LaHfB12 (P4/mmm)

This crystal was built from SrZrB12 (P4/mmm; itself made from LaB6 by substitution) by replacing Zr by Ti, then replacing Ti by Hf, then replacing Sr by La.

Structure relaxed by PBE in the program VASP. Relaxed separately: the machine-learned potential MACE-MPA-0.

Computing times, on virtual CPUs of a shared server
Method | k-points | One run
PBE (VASP) | 8×8×4 | not given
rSCAN (GPAW) | 8×8×4 | 6.1 min on 6 CPUs
MACE-MPA-0 | n/a | under 1 s on 1 CPU
One run is the wall time to compute the 14-atom cell from scratch, at fixed geometry with those k-points, plus any analysis of its bands, orbitals and charges, which differs between methods.

A machine-learned potential finds that this structure, once disturbed, distorts and gains at least 68 meV per atom. The density of states is a broadened average over interpolated bands, and can be 20% or more from the value at the Fermi level itself.

Method | Formation energy (eV/atom) | Volume per atom (Å³) | Density of states within 0.4 eV of E_F (states/eV per atom)
PBE | −0.231 | 9.80 | 0.17
MACE-MPA-0 | −0.249 | 9.98 | n/a

It has no band gap in PBE.

At 0 K, MACE-MPA-0 finds it unstable against strain.

data_LaHfB12
_symmetry_space_group_name_H-M 'P4/mmm'
_symmetry_Int_Tables_number 123
_cell_length_a 4.1
_cell_length_b 4.1
_cell_length_c 8.161
_cell_angle_alpha 90
_cell_angle_beta 90
_cell_angle_gamma 90
loop_
_atom_site_label
_atom_site_fract_x
_atom_site_fract_y
_atom_site_fract_z
B1 0.5 0.5 0.4033
B2 0.5 0.5 0.1017
B3 0.1981 0.5 0.2555
La1 0 0 0
Hf1 0 0 0.5